Relaxed structures: Y6WS12

Biaxial strain was applied to Y6WS12 in the (0001) plane. Positive strain is tensile. The atoms and the rest of the lattice relaxed, so that the only stress is the imposed one.

Y6WS12 (R-3), unstable to distortion according to a learned potential, relaxed in HSE06 (VASP):
{"group": "R-3", "cell": {"a": 11.646, "c": 11.217}, "sites": [["S", "18f", 0.0312, 0.8122, 0.3957], ["S", "18f", 0.052, 0.8624, 0.8814], ["W", "3a", 0, 0, 0], ["Y", "18f", 0.0476, 0.777, 0.6358]]}

Y6WS12 (R-3), -0.8% biaxial strain in the (0001) plane, relaxed in HSE06 (VASP):
{"group": "R-3", "cell": {"a": 11.552, "c": 11.311}, "sites": [["S", "18f", 0.0317, 0.8127, 0.3971], ["S", "18f", 0.0543, 0.8635, 0.8815], ["W", "3a", 0, 0, 0], ["Y", "18f", 0.0478, 0.7764, 0.6357]]}

Y6WS12 (R-3), -0.8% biaxial strain in the (0001) plane, relaxed in PBEsol (GPAW):
{"group": "R-3", "cell": {"a": 11.459, "c": 11.092}, "sites": [["S", "18f", 0.0322, 0.8163, 0.3949], ["S", "18f", 0.0554, 0.863, 0.879], ["W", "3a", 0, 0, 0], ["Y", "18f", 0.0487, 0.7749, 0.6361]]}

Y6WS12 (R-3), -0.8% biaxial strain in the (0001) plane, relaxed in r2SCAN (VASP):
{"group": "R-3", "cell": {"a": 11.608, "c": 11.289}, "sites": [["S", "18f", 0.031, 0.8132, 0.396], ["S", "18f", 0.0519, 0.8617, 0.8809], ["W", "3a", 0, 0, 0], ["Y", "18f", 0.0473, 0.7765, 0.6365]]}

Y6WS12 (R-3), -1.6% biaxial strain in the (0001) plane, relaxed in HSE06 (VASP):
{"group": "R-3", "cell": {"a": 11.459, "c": 11.416}, "sites": [["S", "18f", 0.0321, 0.8129, 0.3986], ["S", "18f", 0.0564, 0.8647, 0.8818], ["W", "3a", 0, 0, 0], ["Y", "18f", 0.0481, 0.7757, 0.6354]]}

Y6WS12 (R-3), -1.6% biaxial strain in the (0001) plane, relaxed in PBEsol (GPAW):
{"group": "R-3", "cell": {"a": 11.367, "c": 11.182}, "sites": [["S", "18f", 0.0326, 0.8167, 0.3965], ["S", "18f", 0.057, 0.8639, 0.879], ["W", "3a", 0, 0, 0], ["Y", "18f", 0.0489, 0.7743, 0.6362]]}

Y6WS12 (R-3), -1.6% biaxial strain in the (0001) plane, relaxed in r2SCAN (VASP):
{"group": "R-3", "cell": {"a": 11.514, "c": 11.388}, "sites": [["S", "18f", 0.0315, 0.8136, 0.3975], ["S", "18f", 0.0539, 0.8627, 0.8811], ["W", "3a", 0, 0, 0], ["Y", "18f", 0.0475, 0.7759, 0.6364]]}

Y6WS12 (R-3), -2.4% biaxial strain in the (0001) plane, relaxed in HSE06 (VASP):
{"group": "R-3", "cell": {"a": 11.366, "c": 11.536}, "sites": [["S", "18f", 0.0325, 0.8129, 0.4002], ["S", "18f", 0.0586, 0.8659, 0.8821], ["W", "3a", 0, 0, 0], ["Y", "18f", 0.0483, 0.775, 0.6349]]}

Y6WS12 (R-3), -2.4% biaxial strain in the (0001) plane, relaxed in PBEsol (GPAW):
{"group": "R-3", "cell": {"a": 11.274, "c": 11.281}, "sites": [["S", "18f", 0.0329, 0.8169, 0.3981], ["S", "18f", 0.0585, 0.8647, 0.879], ["W", "3a", 0, 0, 0], ["Y", "18f", 0.049, 0.7738, 0.6362]]}

Y6WS12 (R-3), -2.4% biaxial strain in the (0001) plane, relaxed in r2SCAN (VASP):
{"group": "R-3", "cell": {"a": 11.421, "c": 11.495}, "sites": [["S", "18f", 0.0319, 0.8138, 0.399], ["S", "18f", 0.0559, 0.8637, 0.8813], ["W", "3a", 0, 0, 0], ["Y", "18f", 0.0478, 0.7753, 0.6362]]}

Y6WS12 (R-3), -2.4% biaxial strain in the (0001) plane, other dimensions held, relaxed in HSE06 (VASP):
{"group": "R-3", "cell": {"a": 11.366, "c": 11.219}, "sites": [["S", "18f", 0.0321, 0.8153, 0.3966], ["S", "18f", 0.0581, 0.8658, 0.8798], ["W", "3a", 0, 0, 0], ["Y", "18f", 0.0484, 0.7746, 0.6352]]}

Y6WS12 (R-3), -2.4% biaxial strain in the (0001) plane, other dimensions held, relaxed in PBEsol (GPAW):
{"group": "R-3", "cell": {"a": 11.274, "c": 11.01}, "sites": [["S", "18f", 0.0325, 0.8191, 0.3943], ["S", "18f", 0.0589, 0.8654, 0.877], ["W", "3a", 0, 0, 0], ["Y", "18f", 0.0493, 0.7728, 0.6355]]}

Y6WS12 (R-3), -2.4% biaxial strain in the (0001) plane, other dimensions held, relaxed in r2SCAN (VASP):
{"group": "R-3", "cell": {"a": 11.421, "c": 11.205}, "sites": [["S", "18f", 0.0316, 0.8158, 0.3957], ["S", "18f", 0.0558, 0.8639, 0.8793], ["W", "3a", 0, 0, 0], ["Y", "18f", 0.048, 0.7748, 0.6361]]}
